Relaxed structures: CaPbO3

Films of CaPbO3 with (100) faces were cut to different thicknesses. Each has the bulk's composition, and bare surfaces. The in-plane lattice was held at the bulk's, and all atoms relaxed.

CaPbO3 (Pnma), relaxed in HSE06:
{"group": "Pnma", "cell": {"a": 5.878, "b": 8.151, "c": 5.651}, "sites": [["Ca", "4c", 0.0583, 0.25, 0.483], ["O", "4c", 0.0568, 0.75, 0.1227], ["O", "8d", 0.1961, 0.5647, 0.6918], ["Pb", "4a", 0, 0, 0]]}

CaPbO3 (Pnma), relaxed in PBEsol:
{"group": "Pnma", "cell": {"a": 5.902, "b": 8.167, "c": 5.658}, "sites": [["Ca", "4c", 0.0609, 0.25, 0.4811], ["O", "4c", 0.0628, 0.75, 0.1303], ["O", "8d", 0.1952, 0.5689, 0.6903], ["Pb", "4a", 0, 0, 0]]}

CaPbO3 (Pnma), relaxed in r2SCAN:
{"group": "Pnma", "cell": {"a": 5.91, "b": 8.172, "c": 5.664}, "sites": [["Ca", "4c", 0.0606, 0.25, 0.4819], ["O", "4c", 0.0595, 0.75, 0.1267], ["O", "8d", 0.1953, 0.5665, 0.6904], ["Pb", "4a", 0, 0, 0]]}

CaPbO3 (Pnma), relaxed in r2SCAN+rVV10:
{"group": "Pnma", "cell": {"a": 5.898, "b": 8.135, "c": 5.641}, "sites": [["Ca", "4c", 0.0617, 0.25, 0.4817], ["O", "4c", 0.0596, 0.75, 0.1275], ["O", "8d", 0.1946, 0.5665, 0.6893], ["Pb", "4a", 0, 0, 0]]}

The (100) surface of CaPbO3 (Pnma), 5.9 Å film, relaxed in HSE06:
20
Lattice="8.151 0 0 0 5.6518 0 0 0 18.2551" pbc="T T F"
O 4.196 4.57 6.687
O 8.03 4.57 6.687
Ca 2.038 5.404 7.201
O 6.113 2.286 7.432
Ca 6.113 0.05 7.515
Pb 4.136 2.971 7.916
Pb 8.09 2.971 7.916
O 2.038 3.423 8.319
O 0.445 1.006 8.396
O 3.63 1.006 8.396
O 6.113 0.597 9.937
O 4.521 3.832 9.859
O 7.706 3.832 9.859
Pb 0.061 0.145 10.339
Pb 4.015 0.145 10.339
Ca 2.038 2.876 10.74
O 2.038 5.112 10.823
Ca 6.113 2.579 11.054
O 0.121 1.744 11.568
O 3.955 1.744 11.568

The (100) surface of CaPbO3 (Pnma), 5.9 Å film, relaxed in PBEsol:
20
Lattice="8.1667 0 0 0 5.6582 0 0 0 18.2551" pbc="T T F"
O 4.203 4.595 6.685
O 8.047 4.595 6.685
Ca 2.042 5.395 7.184
O 6.125 2.277 7.375
Ca 6.125 0.056 7.509
Pb 4.152 2.978 7.927
Pb 8.099 2.978 7.927
O 0.45 0.979 8.353
O 3.633 0.979 8.353
O 2.042 3.459 8.368
O 6.125 0.63 9.887
O 4.533 3.808 9.902
O 7.717 3.808 9.902
Pb 0.068 0.149 10.328
Pb 4.015 0.149 10.328
Ca 2.042 2.885 10.746
O 2.042 5.106 10.88
Ca 6.125 2.566 11.071
O 0.119 1.766 11.57
O 3.964 1.766 11.57

The (100) surface of CaPbO3 (Pnma), 5.9 Å film, relaxed in r2SCAN:
20
Lattice="8.1718 0 0 0 5.664 0 0 0 18.2551" pbc="T T F"
O 4.209 4.597 6.678
O 8.048 4.597 6.678
Ca 2.043 5.422 7.185
O 6.129 2.275 7.397
Ca 6.129 0.039 7.533
Pb 4.148 2.973 7.902
Pb 8.11 2.973 7.902
O 2.043 3.451 8.327
O 0.457 0.996 8.394
O 3.629 0.996 8.394
O 6.129 0.619 9.928
O 4.543 3.828 9.861
O 7.715 3.828 9.861
Pb 0.062 0.141 10.353
Pb 4.024 0.141 10.353
Ca 2.043 2.871 10.722
O 2.043 5.107 10.859
Ca 6.129 2.59 11.07
O 0.124 1.765 11.577
O 3.962 1.765 11.577

The (100) surface of CaPbO3 (Pnma), 5.9 Å film, relaxed in r2SCAN+rVV10:
20
Lattice="8.1357 0 0 0 5.6418 0 0 0 18.2551" pbc="T T F"
O 4.191 4.579 6.674
O 8.013 4.579 6.674
Ca 2.034 5.405 7.172
O 6.102 2.263 7.385
Ca 6.102 0.033 7.534
Pb 4.13 2.961 7.904
Pb 8.074 2.961 7.904
O 2.034 3.449 8.34
O 0.464 0.99 8.397
O 3.604 0.99 8.397
O 6.102 0.628 9.915
O 4.532 3.81 9.858
O 7.672 3.81 9.858
Pb 0.062 0.14 10.351
Pb 4.006 0.14 10.351
Ca 2.034 2.854 10.721
O 2.034 5.084 10.87
Ca 6.102 2.584 11.083
O 0.123 1.758 11.582
O 3.945 1.758 11.582

The (100) surface of CaPbO3 (Pnma), 8.9 Å film, relaxed in HSE06:
30
Lattice="8.151 0 0 0 5.6518 0 0 0 21.2064" pbc="T T F"
O 4.252 4.629 6.736
O 7.975 4.629 6.736
O 6.113 2.067 7.314
Ca 2.038 5.447 7.38
Pb 4.183 2.878 7.735
Pb 8.043 2.878 7.735
Ca 6.113 5.549 7.816
O 2.038 3.255 7.887
O 0.467 1.075 8.689
O 3.608 1.075 8.689
O 4.575 3.865 9.601
O 7.651 3.865 9.601
Ca 2.038 2.721 10.171
O 6.113 0.674 10.358
Pb 0 0 10.603
Pb 4.075 0 10.603
O 2.038 4.978 10.848
Ca 6.113 2.93 11.036
O 0.5 1.787 11.605
O 3.576 1.787 11.605
O 4.543 4.577 12.518
O 7.684 4.577 12.518
O 6.113 2.397 13.319
Ca 2.038 0.103 13.39
Pb 0.108 2.774 13.471
Pb 3.968 2.774 13.471
Ca 6.113 0.205 13.826
O 2.038 3.585 13.893
O 0.176 1.023 14.471
O 3.899 1.023 14.471

The (100) surface of CaPbO3 (Pnma), 8.9 Å film, relaxed in PBEsol:
30
Lattice="8.1667 0 0 0 5.6582 0 0 0 21.2064" pbc="T T F"
O 4.263 4.694 6.761
O 7.987 4.694 6.761
O 6.125 2.035 7.257
Ca 2.042 5.473 7.373
Pb 4.202 2.891 7.718
Pb 8.048 2.891 7.718
O 2.042 3.283 7.857
Ca 6.125 5.553 7.868
O 0.518 1.085 8.704
O 3.566 1.085 8.704
O 4.613 3.849 9.604
O 7.637 3.849 9.604
Ca 2.042 2.709 10.139
O 6.125 0.722 10.308
Pb 0 0 10.603
Pb 4.083 0 10.603
O 2.042 4.937 10.899
Ca 6.125 2.949 11.067
O 0.529 1.809 11.602
O 3.554 1.809 11.602
O 4.601 4.573 12.503
O 7.649 4.573 12.503
Ca 2.042 0.105 13.338
O 6.125 2.375 13.35
Pb 0.119 2.767 13.489
Pb 3.964 2.767 13.489
Ca 6.125 0.186 13.834
O 2.042 3.623 13.949
O 0.179 0.964 14.445
O 3.904 0.964 14.445

The (100) surface of CaPbO3 (Pnma), 8.9 Å film, relaxed in r2SCAN:
30
Lattice="8.1718 0 0 0 5.664 0 0 0 21.2064" pbc="T T F"
O 4.267 4.681 6.741
O 7.991 4.681 6.741
O 6.129 2.052 7.284
Ca 2.043 5.481 7.363
Pb 4.197 2.891 7.71
Pb 8.06 2.891 7.71
O 2.043 3.28 7.859
Ca 6.129 5.556 7.864
O 0.498 1.087 8.7
O 3.588 1.087 8.7
O 4.603 3.866 9.59
O 7.655 3.866 9.59
Ca 2.043 2.714 10.15
O 6.129 0.703 10.332
Pb 0 0 10.603
Pb 4.086 0 10.603
O 2.043 4.961 10.875
Ca 6.129 2.95 11.057
O 0.517 1.798 11.616
O 3.569 1.798 11.616
O 4.583 4.577 12.506
O 7.674 4.577 12.506
Ca 2.043 0.108 13.343
O 6.129 2.384 13.347
Pb 0.112 2.773 13.497
Pb 3.974 2.773 13.497
Ca 6.129 0.183 13.843
O 2.043 3.612 13.922
O 0.181 0.983 14.465
O 3.905 0.983 14.465

The (100) surface of CaPbO3 (Pnma), 8.9 Å film, relaxed in r2SCAN+rVV10:
30
Lattice="8.1357 0 0 0 5.6418 0 0 0 21.2064" pbc="T T F"
O 4.249 4.67 6.749
O 7.954 4.67 6.749
O 6.102 2.033 7.277
Ca 2.034 5.466 7.362
Pb 4.182 2.877 7.71
Pb 8.022 2.877 7.71
O 2.034 3.262 7.852
Ca 6.102 5.527 7.887
O 0.5 1.081 8.71
O 3.568 1.081 8.71
O 4.586 3.847 9.589
O 7.618 3.847 9.589
Ca 2.034 2.7 10.143
O 6.102 0.708 10.325
Pb 0 0 10.603
Pb 4.068 0 10.603
O 2.034 4.934 10.881
Ca 6.102 2.941 11.063
O 0.518 1.795 11.618
O 3.55 1.795 11.618
O 4.568 4.561 12.496
O 7.636 4.561 12.496
Ca 2.034 0.114 13.319
O 6.102 2.38 13.354
Pb 0.114 2.765 13.497
Pb 3.954 2.765 13.497
Ca 6.102 0.176 13.845
O 2.034 3.608 13.93
O 0.181 0.972 14.458
O 3.886 0.972 14.458

The (100) surface of CaPbO3 (Pnma), 11.8 Å film, relaxed in HSE06:
40
Lattice="8.151 0 0 0 5.6518 0 0 0 24.1578" pbc="T T F"
O 4.236 4.667 6.753
O 7.991 4.667 6.753
O 6.113 2.12 7.266
Ca 2.038 5.469 7.417
Ca 6.113 5.602 7.748
Pb 4.184 2.913 7.756
Pb 8.043 2.913 7.756
O 2.038 3.272 7.924
O 0.475 1.107 8.707
O 3.601 1.107 8.707
O 4.57 3.848 9.629
O 7.656 3.848 9.629
O 6.113 0.738 10.221
Ca 2.038 2.732 10.237
Pb 4.116 0.032 10.574
Pb 8.11 0.032 10.574
O 2.038 5.023 10.781
Ca 6.113 2.93 11.08
O 0.506 1.748 11.729
O 3.57 1.748 11.729
O 4.581 4.574 12.429
O 7.645 4.574 12.429
Ca 2.038 0.104 13.078
O 6.113 2.197 13.376
Pb 0.041 2.858 13.584
Pb 4.035 2.858 13.584
O 2.038 3.564 13.937
Ca 6.113 5.558 13.921
O 0.495 1.022 14.529
O 3.581 1.022 14.529
O 4.55 3.933 15.451
O 7.676 3.933 15.451
O 6.113 0.447 16.234
Pb 0.108 0.087 16.402
Pb 3.967 0.087 16.402
Ca 2.038 2.776 16.41
Ca 6.113 2.643 16.741
O 2.038 4.946 16.891
O 0.16 1.841 17.404
O 3.915 1.841 17.404

The (100) surface of CaPbO3 (Pnma), 11.8 Å film, relaxed in PBEsol:
40
Lattice="8.1667 0 0 0 5.6582 0 0 0 24.1578" pbc="T T F"
O 4.244 4.734 6.783
O 8.006 4.734 6.783
O 6.125 2.102 7.183
Ca 2.042 5.491 7.421
Pb 4.203 2.924 7.736
Pb 8.047 2.924 7.736
Ca 6.125 5.621 7.767
O 2.042 3.289 7.878
O 0.526 1.119 8.724
O 3.557 1.119 8.724
O 4.585 3.802 9.648
O 7.665 3.802 9.648
O 6.125 0.773 10.143
Ca 2.042 2.705 10.196
Pb 4.13 0.02 10.571
Pb 8.12 0.02 10.571
O 2.042 4.975 10.789
Ca 6.125 2.927 11.099
O 0.549 1.749 11.735
O 3.535 1.749 11.735
O 4.632 4.578 12.422
O 7.618 4.578 12.422
Ca 2.042 0.098 13.059
O 6.125 2.146 13.369
Pb 0.047 2.849 13.587
Pb 4.037 2.849 13.587
O 2.042 3.602 14.014
Ca 6.125 5.534 13.961
O 0.502 0.973 14.51
O 3.581 0.973 14.51
O 4.609 3.948 15.434
O 7.641 3.948 15.434
O 6.125 0.459 16.28
Pb 0.12 0.095 16.421
Pb 3.963 0.095 16.421
Ca 2.042 2.792 16.391
Ca 6.125 2.662 16.737
O 2.042 4.931 16.974
O 0.161 1.905 17.374
O 3.923 1.905 17.374

The (100) surface of CaPbO3 (Pnma), 11.8 Å film, relaxed in r2SCAN:
40
Lattice="8.1718 0 0 0 5.664 0 0 0 24.1578" pbc="T T F"
O 4.249 4.715 6.755
O 8.009 4.715 6.755
O 6.129 2.105 7.219
Ca 2.043 5.499 7.4
Pb 4.198 2.92 7.723
Pb 8.059 2.92 7.723
Ca 6.129 5.609 7.779
O 2.043 3.288 7.881
O 0.506 1.117 8.716
O 3.579 1.117 8.716
O 4.591 3.836 9.618
O 7.666 3.836 9.618
O 6.129 0.757 10.179
Ca 2.043 2.715 10.201
Pb 4.129 0.023 10.571
Pb 8.129 0.023 10.571
O 2.043 5 10.783
Ca 6.129 2.933 11.084
O 0.526 1.755 11.731
O 3.56 1.755 11.731
O 4.612 4.587 12.427
O 7.645 4.587 12.427
Ca 2.043 0.101 13.074
O 6.129 2.168 13.375
Pb 0.043 2.855 13.587
Pb 4.043 2.855 13.587
O 2.043 3.589 13.979
Ca 6.129 5.547 13.957
O 0.506 1.004 14.54
O 3.58 1.004 14.54
O 4.592 3.949 15.441
O 7.665 3.949 15.441
O 6.129 0.456 16.276
Pb 0.113 0.088 16.435
Pb 3.973 0.088 16.435
Ca 2.043 2.777 16.378
Ca 6.129 2.667 16.758
O 2.043 4.937 16.938
O 0.163 1.883 17.403
O 3.923 1.883 17.403

The (100) surface of CaPbO3 (Pnma), 11.8 Å film, relaxed in r2SCAN+rVV10:
40
Lattice="8.1357 0 0 0 5.6418 0 0 0 24.1578" pbc="T T F"
O 4.231 4.703 6.764
O 7.972 4.703 6.764
O 6.102 2.086 7.217
Ca 2.034 5.483 7.403
Pb 4.182 2.906 7.726
Pb 8.021 2.906 7.726
Ca 6.102 5.579 7.807
O 2.034 3.271 7.882
O 0.507 1.111 8.728
O 3.561 1.111 8.728
O 4.576 3.819 9.618
O 7.628 3.819 9.618
O 6.102 0.763 10.179
Ca 2.034 2.703 10.198
Pb 4.111 0.023 10.575
Pb 8.093 0.023 10.575
O 2.034 4.976 10.787
Ca 6.102 2.923 11.09
O 0.525 1.756 11.732
O 3.543 1.756 11.732
O 4.593 4.576 12.426
O 7.611 4.576 12.426
Ca 2.034 0.102 13.068
O 6.102 2.155 13.371
Pb 0.043 2.844 13.583
Pb 4.025 2.844 13.583
O 2.034 3.584 13.979
Ca 6.102 5.523 13.96
O 0.508 0.999 14.539
O 3.56 0.999 14.539
O 4.575 3.932 15.43
O 7.628 3.932 15.43
O 6.102 0.45 16.276
Pb 0.114 0.085 16.432
Pb 3.953 0.085 16.432
Ca 2.034 2.758 16.351
Ca 6.102 2.662 16.755
O 2.034 4.907 16.94
O 0.164 1.882 17.393
O 3.904 1.882 17.393
